Relaxed structures: Ge4STe3

One point defect at a time was put into Ge4STe3: S vacancy (site 1 of 2); Te vacancy (site 1 of 4); O interstitial. The perfect cell has 32 atoms. Its lattice was held, and the atoms relaxed.

Ge4STe3 (Cm), relaxed in HSE06:
{"group": "Cm", "cell": {"a": 23.906, "b": 8.107, "c": 4.368, "beta": 94.66}, "sites": [["Ge", "2a", 0.0025, 0, 0.984], ["Ge", "2a", 0.0083, 0.5, 0.9981], ["Ge", "2a", 0.2533, 0, 0.9787], ["Ge", "2a", 0.2593, 0.5, 0.9996], ["Ge", "4b", 0.1222, 0.2687, 0.4707], ["Ge", "4b", 0.3724, 0.265, 0.466], ["S", "2a", 0.113, 0.5, 0.0994], ["S", "2a", 0.3615, 0.5, 0.0933], ["Te", "2a", 0.1179, 0, 0.0613], ["Te", "2a", 0.3705, 0, 0.054], ["Te", "4b", 0.2457, 0.252, 0.5476], ["Te", "4b", 0.4955, 0.2494, 0.5496]]}

Ge4STe3 (Cm), relaxed in r2SCAN+rVV10:
{"group": "Cm", "cell": {"a": 23.726, "b": 8.098, "c": 4.319, "beta": 94.02}, "sites": [["Ge", "2a", 0.0019, 0, 0.9884], ["Ge", "2a", 0.0083, 0.5, 0.0004], ["Ge", "2a", 0.2528, 0, 0.984], ["Ge", "2a", 0.2587, 0.5, 0.0035], ["Ge", "4b", 0.1226, 0.2691, 0.4715], ["Ge", "4b", 0.3726, 0.2652, 0.4667], ["S", "2a", 0.1142, 0.5, 0.0947], ["S", "2a", 0.3618, 0.5, 0.0896], ["Te", "2a", 0.1182, 0, 0.0578], ["Te", "2a", 0.371, 0, 0.0505], ["Te", "4b", 0.2452, 0.252, 0.5475], ["Te", "4b", 0.4951, 0.2496, 0.5479]]}

A neutral S vacancy (site 1 of 2) in Ge4STe3 (Cm), 32-atom cell, relaxed in HSE06:
31
Lattice="0 8.1069 0 -0.6528 0 8.7123 11.9527 -4.0535 -0.079" pbc="T T T"
Ge 5.763 4.053 0.042
Ge 11.869 4.053 -0.014
Ge 4.881 0 0.334
Te 5.89 -1.972 1.93
Te 5.89 1.972 1.93
Te -0.096 2.055 1.938
Te -0.096 6.052 1.938
Ge 9.048 -1.864 2.173
Ge 3.165 1.457 2.181
Ge 9.048 1.864 2.173
Ge 3.165 6.65 2.181
S 9.03 0 3.798
Te 8.885 4.053 3.966
S 3.233 0 4.089
Ge 11.435 0 4.251
Ge 11.593 4.053 4.303
Te 2.721 4.053 4.448
Ge 5.621 0 4.457
Ge 5.555 4.053 4.557
Te -0.357 2.045 6.266
Te -0.357 6.062 6.266
Te 5.67 -1.999 6.395
Te 5.67 1.999 6.395
Ge 2.467 2.15 6.446
Ge 2.467 5.957 6.446
Ge 8.515 -1.882 6.547
Ge 8.515 1.882 6.547
S 8.628 0 8.158
Te 8.509 4.053 8.321
Te 2.377 4.053 8.465
Ge 11.046 0 8.603

A neutral S vacancy (site 1 of 2) in Ge4STe3 (Cm), 32-atom cell, relaxed in PBEsol:
31
Lattice="0 8.0997 0 -0.4415 0 8.3862 11.7129 -4.0498 0.1955" pbc="T T T"
Ge 4.756 0 0.36
Te 0.042 2.033 1.903
Te 0.042 6.067 1.903
Te 5.875 -1.961 1.987
Te 5.875 1.961 1.987
Ge 3.045 1.527 2.182
Ge 3.045 6.573 2.182
Ge 8.852 -1.851 2.309
Ge 8.852 1.851 2.309
S 8.815 0 3.991
S 3.077 0 4.086
Te 8.741 4.05 4.107
Ge 11.494 -4.05 4.331
Ge 5.538 0 4.321
Ge 11.314 0 4.32
Te 2.77 4.05 4.255
Ge 5.634 4.05 4.396
Te -0.199 2.031 6.081
Te -0.199 6.068 6.081
Te 5.678 -2.002 6.278
Te 5.678 2.002 6.278
Ge 2.647 2.112 6.278
Ge 2.647 5.988 6.278
Ge 8.537 -1.855 6.514
Ge 8.537 1.855 6.514
S 8.615 0 8.18
Te 2.532 4.05 8.299
Te 8.502 4.05 8.303
Ge 11.081 0 8.498
Ge 5.3 4.05 8.479
Ge 11.243 4.05 8.554

A neutral S vacancy (site 1 of 2) in Ge4STe3 (Cm), 32-atom cell, relaxed in r2SCAN:
31
Lattice="0 8.1168 0 -0.7007 0 8.7822 11.9887 -4.0584 -0.1427" pbc="T T T"
Ge 11.921 4.058 -0.055
Ge 5.774 4.058 0.03
Ge 4.877 0 0.326
Te 5.901 -1.975 1.912
Te 5.901 1.975 1.912
Te -0.105 2.059 1.952
Te -0.105 6.058 1.952
Ge 9.059 -1.868 2.138
Ge 9.059 1.868 2.138
Ge 3.165 1.445 2.165
Ge 3.165 6.672 2.165
S 9.045 0 3.752
Te 8.902 4.058 3.929
S 3.239 0 4.08
Ge 11.446 0 4.232
Ge 11.611 4.058 4.288
Ge 5.623 0 4.477
Te 2.702 4.058 4.477
Ge 5.532 4.058 4.585
Te -0.392 2.049 6.307
Te -0.392 6.068 6.307
Te 5.659 -1.996 6.415
Te 5.659 1.995 6.415
Ge 2.425 2.152 6.487
Ge 2.425 5.965 6.487
Ge 8.496 -1.882 6.557
Ge 8.496 1.881 6.557
S 8.604 0 8.162
Te 8.509 4.058 8.325
Te 2.341 4.058 8.507
Ge 11.027 0 8.63

A neutral S vacancy (site 1 of 2) in Ge4STe3 (Cm), 32-atom cell, relaxed in r2SCAN+rVV10:
31
Lattice="0 8.0977 0 -0.5985 0 8.6177 11.863 -4.0489 -0.0104" pbc="T T T"
Ge 11.821 4.049 0.039
Ge 5.75 4.049 0.057
Ge 4.824 0 0.335
Te 5.887 -1.965 1.929
Te -0.044 2.048 1.93
Te 5.887 1.965 1.929
Te -0.044 6.05 1.93
Ge 8.965 -1.862 2.206
Ge 3.118 1.467 2.165
Ge 8.965 1.862 2.206
Ge 3.118 6.631 2.165
S 8.942 0 3.834
Te 8.823 4.049 3.996
S 3.181 0 4.069
Ge 11.375 0 4.267
Ge 11.545 4.049 4.308
Ge 5.591 0 4.413
Te 2.728 4.049 4.39
Ge 5.569 4.049 4.503
Te -0.32 2.039 6.211
Te -0.32 6.059 6.211
Te 5.66 -1.996 6.346
Te 5.66 1.996 6.346
Ge 2.496 2.131 6.405
Ge 2.496 5.967 6.405
Ge 8.493 -1.871 6.538
Ge 8.493 1.871 6.538
S 8.582 0 8.155
Te 8.499 4.049 8.308
Te 2.408 4.049 8.417
Ge 11.026 0 8.577

A neutral Te vacancy (site 1 of 4) in Ge4STe3 (Cm), 32-atom cell, relaxed in HSE06:
31
Lattice="0 8.1069 0 -0.6528 0 8.7123 11.9527 -4.0535 -0.079" pbc="T T T"
Ge 11.817 -0.063 -0.046
Ge 5.797 0.135 0.166
Ge 5.864 4.175 0.258
Te 11.614 2.237 1.524
Te -0.135 2.063 2.015
Ge 8.975 -1.98 2.062
Te 5.792 -1.885 2.114
Ge 8.876 1.812 2.063
Te 5.771 2.129 2.12
Ge 2.983 2.025 2.429
Ge 3.016 6.389 2.421
S 8.954 -0.09 3.583
Ge 11.394 -0.068 3.915
Te 8.807 3.97 3.935
S 3.075 0.14 4.07
Te 2.756 4.206 4.178
Ge 11.513 4.013 4.31
Ge 5.458 0.126 4.529
Ge 5.505 4.184 4.584
Te -0.371 2.125 6.089
Te 5.607 -1.899 6.455
Te 5.606 2.149 6.463
Te -0.419 6.271 6.48
Ge 8.687 1.477 6.59
Ge 2.802 1.998 6.732
Ge 2.793 6.359 6.734
Ge 9.031 -2.386 6.852
Ge 9.692 3.331 8.051
S 8.814 -0.329 8.199
S 2.812 0.129 8.36
Te 2.55 4.175 8.504

A neutral Te vacancy (site 1 of 4) in Ge4STe3 (Cm), 32-atom cell, relaxed in PBEsol:
31
Lattice="0 8.0997 0 -0.4415 0 8.3862 11.7129 -4.0498 0.1955" pbc="T T T"
Ge 5.711 0.08 0.1
Ge 5.822 4.124 0.147
Te 0.006 2.05 1.91
Te 11.62 2.232 1.929
Te 5.829 -1.94 2.085
Te 5.826 2.08 2.086
Ge 8.779 -1.886 2.295
Ge 8.742 1.847 2.273
Ge 2.899 2.027 2.333
Ge 2.918 6.336 2.299
S 8.783 -0.019 3.856
S 2.975 0.108 3.995
Ge 11.31 -0.004 4.079
Te 2.764 4.186 4.119
Te 8.698 4.025 4.175
Ge 11.45 -4.024 4.329
Ge 5.422 0.069 4.295
Ge 5.582 4.144 4.347
Te -0.197 2.164 6.001
Te -0.184 6.271 6.233
Te 5.746 -1.94 6.269
Te 5.702 2.09 6.273
Ge 2.812 1.942 6.507
Ge 2.831 6.335 6.501
Ge 8.627 1.546 6.626
Ge 8.922 -2.396 6.97
S 2.869 0.09 8.182
Ge 9.672 3.363 8.162
S 8.679 -0.256 8.281
Te 2.655 4.141 8.302
Ge 11.122 -0.018 8.537

A neutral Te vacancy (site 1 of 4) in Ge4STe3 (Cm), 32-atom cell, relaxed in r2SCAN:
31
Lattice="0 8.1168 0 -0.7007 0 8.7822 11.9887 -4.0584 -0.1427" pbc="T T T"
Ge 11.856 -0.068 -0.091
Ge 5.81 0.141 0.156
Ge 5.892 4.184 0.256
Te 11.634 2.23 1.468
Ge 8.969 -1.989 2.028
Ge 8.877 1.819 2.033
Te -0.149 2.058 2.031
Te 5.799 -1.88 2.103
Te 5.779 2.13 2.108
Ge 2.965 2.034 2.439
Ge 2.998 6.409 2.431
S 8.969 -0.094 3.546
Ge 11.411 -0.079 3.879
Te 8.827 3.976 3.904
S 3.071 0.148 4.073
Te 2.75 4.221 4.184
Ge 11.536 4.01 4.298
Ge 5.456 0.131 4.552
Ge 5.498 4.196 4.613
Te -0.395 2.121 6.134
Te 5.592 -1.894 6.478
Te 5.596 2.151 6.489
Te -0.459 6.279 6.534
Ge 8.662 1.471 6.589
Ge 9.032 -2.397 6.841
Ge 2.771 2.004 6.774
Ge 2.754 6.37 6.777
Ge 9.657 3.331 8.043
S 8.81 -0.341 8.186
S 2.776 0.134 8.394
Te 2.53 4.182 8.544

A neutral Te vacancy (site 1 of 4) in Ge4STe3 (Cm), 32-atom cell, relaxed in r2SCAN+rVV10:
31
Lattice="0 8.0977 0 -0.5985 0 8.6177 11.863 -4.0489 -0.0104" pbc="T T T"
Ge 11.738 -0.036 0.034
Ge 5.767 0.115 0.123
Ge 5.88 4.147 0.213
Te 11.617 2.235 1.661
Te -0.076 2.047 1.981
Ge 8.844 -1.974 2.137
Te 5.805 -1.904 2.077
Ge 8.796 1.83 2.141
Te 5.791 2.099 2.08
Ge 2.911 2.033 2.384
Ge 2.945 6.365 2.369
S 8.871 -0.088 3.656
Ge 11.349 -0.058 3.948
S 3.019 0.126 4.015
Te 8.75 3.983 4.025
Te 2.745 4.202 4.143
Ge 11.481 4.046 4.33
Ge 5.431 0.102 4.433
Ge 5.527 4.166 4.497
Te -0.316 2.144 6.085
Te 5.652 -1.909 6.366
Te 5.633 2.12 6.378
Te -0.332 6.28 6.419
Ge 8.641 1.508 6.617
Ge 2.782 1.979 6.659
Ge 2.775 6.341 6.658
Ge 8.977 -2.376 6.905
Ge 9.664 3.349 8.09
S 8.754 -0.294 8.232
S 2.806 0.116 8.288
Te 2.594 4.155 8.434

A neutral O interstitial in Ge4STe3 (Cm), 32-atom cell, relaxed in HSE06:
33
Lattice="0 8.1069 0 -0.6528 0 8.7123 11.9527 -4.0535 -0.079" pbc="T T T"
Ge 11.589 0.002 0.046
Ge 5.857 4.056 0.027
Te 9.082 4.056 0.017
Ge 11.859 4.056 0.044
S 9.147 0.002 0.121
Te 5.98 -1.983 1.896
Te 5.98 1.988 1.896
Ge 8.87 -1.632 2.022
Ge 8.87 1.637 2.022
Te 0.033 2.028 2.019
Te 0.033 6.083 2.019
Ge 2.912 1.907 2.27
Ge 2.912 6.205 2.27
S 8.964 0.002 3.803
Te 9.052 4.056 3.79
S 3.069 0.002 3.885
Te 2.806 4.056 4.081
Ge 5.467 0.002 4.31
Ge 11.4 0.002 4.309
Ge -0.224 0.002 4.427
Ge 5.52 4.056 4.393
O 8.429 4.056 5.697
Te 5.522 -2.033 6.281
Te -0.434 2.018 6.331
Te 5.522 2.037 6.281
Te -0.434 6.093 6.331
Ge 8.408 -2.275 6.617
Ge 8.408 2.28 6.617
Ge 2.462 1.912 6.676
Ge 2.462 6.199 6.676
S 2.623 0.002 8.299
Te 2.414 4.056 8.474
Ge 5.054 0.002 8.634

A neutral O interstitial in Ge4STe3 (Cm), 32-atom cell, relaxed in PBEsol:
33
Lattice="0 8.0997 0 -0.4415 0 8.3862 11.7129 -4.0498 0.1955" pbc="T T T"
Ge 11.706 -4.048 0.24
S 8.945 0.002 0.187
Te 8.912 4.052 0.344
Te 0.052 2.069 1.949
Te 0.052 6.035 1.949
Te 5.881 -1.993 2.011
Te 5.881 1.997 2.011
Ge 8.748 -1.602 2.186
Ge 8.748 1.606 2.186
Ge 2.903 1.897 2.256
Ge 2.903 6.207 2.256
Te 8.829 4.052 3.772
S 2.993 0.002 3.939
Ge -0.147 0.002 4.048
S 8.779 0.002 4.026
Te 2.794 4.052 4.081
Ge 5.435 0.002 4.233
Ge 5.565 4.052 4.246
Ge 11.261 0.002 4.383
O 8.45 4.052 5.767
Te -0.272 1.989 6.119
Te -0.272 6.115 6.119
Te 5.59 -2.03 6.215
Te 5.59 2.034 6.215
Ge 2.615 1.897 6.47
Ge 2.615 6.207 6.47
Ge 8.46 -2.214 6.625
Ge 8.46 2.218 6.625
S 2.721 0.002 8.152
Te 2.511 4.052 8.286
Ge 5.173 0.002 8.391
Ge 10.973 0.002 8.484
Ge 5.317 4.052 8.458

A neutral O interstitial in Ge4STe3 (Cm), 32-atom cell, relaxed in r2SCAN:
33
Lattice="0 8.1168 0 -0.7007 0 8.7822 11.9887 -4.0584 -0.1427" pbc="T T T"
Ge 11.6 0.002 0.012
Ge 5.88 4.061 -0.004
Te 9.111 4.061 -0.037
Ge 11.882 4.061 0.001
S 9.167 0.002 0.116
Te 5.994 -1.979 1.864
Te 5.994 1.984 1.864
Ge 8.876 -1.648 2.004
Ge 8.876 1.652 2.004
Te 0.032 2.027 2.036
Te 0.032 6.094 2.036
Ge 2.903 1.91 2.271
Ge 2.903 6.211 2.271
S 8.976 0.002 3.775
Te 9.027 4.061 3.781
S 3.075 0.002 3.875
Te 2.809 4.061 4.08
Ge 5.471 0.002 4.314
Ge 11.408 0.002 4.297
Ge 5.521 4.061 4.407
Ge -0.285 0.002 4.473
O 8.434 4.061 5.719
Te 5.519 -2.032 6.29
Te 5.519 2.036 6.29
Te -0.469 2.02 6.376
Te -0.469 6.101 6.376
Ge 8.398 -2.282 6.627
Ge 8.398 2.286 6.627
Ge 2.425 1.913 6.707
Ge 2.425 6.208 6.707
S 2.599 0.002 8.319
Te 2.393 4.061 8.505
Ge 5.027 0.002 8.663

A neutral O interstitial in Ge4STe3 (Cm), 32-atom cell, relaxed in r2SCAN+rVV10:
33
Lattice="0 8.0977 0 -0.5985 0 8.6177 11.863 -4.0489 -0.0104" pbc="T T T"
Ge 5.826 4.051 0.041
S 9.07 0.002 0.139
Ge 11.512 0.002 0.063
Te 9.016 4.051 0.095
Ge 11.792 4.051 0.095
Te 5.94 -1.983 1.919
Te 5.94 1.987 1.919
Te 0.042 2.035 1.992
Te 0.042 6.067 1.992
Ge 8.807 -1.634 2.067
Ge 8.807 1.638 2.067
Ge 2.899 1.903 2.266
Ge 2.899 6.199 2.266
Te 8.958 4.051 3.777
S 3.051 0.002 3.889
S 8.882 0.002 3.857
Te 2.801 4.051 4.075
Ge -0.217 0.002 4.327
Ge 5.462 0.002 4.287
Ge 11.331 0.002 4.327
Ge 5.527 4.051 4.359
O 8.413 4.051 5.72
Te 5.537 -2.026 6.254
Te -0.395 2.008 6.264
Te 5.537 2.031 6.254
Te -0.395 6.094 6.264
Ge 8.402 -2.249 6.611
Ge 2.49 1.907 6.609
Ge 8.402 2.253 6.611
Ge 2.49 6.195 6.609
S 2.644 0.002 8.238
Te 2.435 4.051 8.406
Ge 5.077 0.002 8.559
